Relaxed structures: Au5Sn

In Au5Sn, one Sn atom in 4 was replaced by Ga, As or Cd. All runs used one cell of 24 atoms, in which the atoms and the lattice relaxed.

Ga substituting for Sn in Au5Sn (R32), 1 in 4, relaxed in PBEsol (VASP):
{"group": "R32", "cell": {"a": 10.042, "c": 14.516}, "sites": [["Au", "6c", 0, 0, 0.3287], ["Au", "9e", 0, 0.1651, 0.5], ["Au", "9e", 0, 0.6654, 0.5], ["Au", "18f", 0.0037, 0.1677, 0.8361], ["Au", "18f", 0.0052, 0.5031, 0.6699], ["Ga", "3a", 0, 0, 0], ["Sn", "9d", 0, 0.4985, 0]]}

As substituting for Sn in Au5Sn (R32), 1 in 4, relaxed in PBEsol (VASP):
{"group": "R32", "cell": {"a": 10.102, "c": 14.399}, "sites": [["As", "3a", 0, 0, 0], ["Au", "6c", 0, 0, 0.3298], ["Au", "9e", 0, 0.1647, 0.5], ["Au", "9e", 0, 0.6653, 0.5], ["Au", "18f", 0.0024, 0.5013, 0.6695], ["Au", "18f", 0.0042, 0.1686, 0.835], ["Sn", "9d", 0, 0.4994, 0]]}

Cd substituting for Sn in Au5Sn (R32), 1 in 4, relaxed in PBEsol (VASP):
{"group": "R32", "cell": {"a": 10.101, "c": 14.453}, "sites": [["Au", "6c", 0, 0, 0.3301], ["Au", "9e", 0, 0.1636, 0.5], ["Au", "9e", 0, 0.6622, 0.5], ["Au", "18f", 0.0008, 0.168, 0.8339], ["Au", "18f", 0.0025, 0.501, 0.6698], ["Cd", "3a", 0, 0, 0], ["Sn", "9d", 0, 0.5, 0]]}
